La2PtZnN (P4/mmm)

La2PtZnN was built from La2PtNiN (P4/mmm) by replacing Ni by Zn.

Method
Our DFT code relaxed the cell in r2SCAN, with our DFT code's soft PAW datasets, plane waves to 500 eV, Gaussian smearing of 0.1 eV. A copy was also relaxed with the hybrid HSE06 (our DFT code), PBEsol (our DFT code) and the machine-learned potential PET-OMat-S.

Computing times, on virtual CPUs of a shared AMD EPYC server
Method | k-points | One run
r2SCAN (our DFT code) | 8×8×11 | 60 s on 1 CPU
r2SCAN (VASP) | 8×8×11 | not given
PBEsol (our DFT code) | 8×8×11 | 40 s on 1 CPU
MS-B86bl (VASP) | 8×8×11 | not given
r2SCAN (our DFT code, second run) | 8×8×11 | 35 s on 1 CPU
HSE06 (our DFT code) | 7×7×9 | 54 s on 4 CPUs
PET-OMat-S | n/a | under 1 s on 1 CPU
One run is the wall time to compute the 5-atom cell from scratch, at fixed geometry with those k-points, plus any analysis of its bands, orbitals and charges, which differs between methods.

A machine-learned potential finds that this structure, once disturbed, distorts and gains at least 24 meV per atom. HSE06 tends to make a metal's bands too wide and its moments too large, so a GGA is often nearer to measurement. The density of states is a broadened average over interpolated bands, and can be 20% or more from the value at the Fermi level itself.

Structure
The crystal is tetragonal, P4/mmm (No. 123), with a = 5.119 Å, c = 3.954 Å. Its sites are N 1b (0, 0, 1/2); Zn 1a (0, 0, 0); La 2e (0, 1/2, 1/2); Pt 1c (1/2, 1/2, 0).

Properties
Property | r2SCAN | HSE06 | PBEsol | PET-OMat-S
Formation energy (eV/atom) | −0.908 | −0.854 | −0.803 | −0.826
Volume per atom (Å³) | 20.72 | 20.71 | 20.02 | 20.98
Bulk modulus (GPa) | n/a | 97 | 101 | 89
Density of states at E_F (states/eV per atom) | 0.47 | 0.39 | 0.51 | n/a
Shear modulus (GPa) | n/a | 48 | 46 | 40
Debye temperature from elasticity (K) | n/a | 281 | 274 | 257
Highest phonon at Γ (cm⁻¹) | 587 | 601 | 601 | 567

It has no band gap in r2SCAN. It has none in HSE06 either.

Stability
At 0 K, r2SCAN finds no imaginary vibration at the zone centre, though PET-OMat-S finds it unstable, with imaginary vibration at the zone centre (down to 30i cm⁻¹).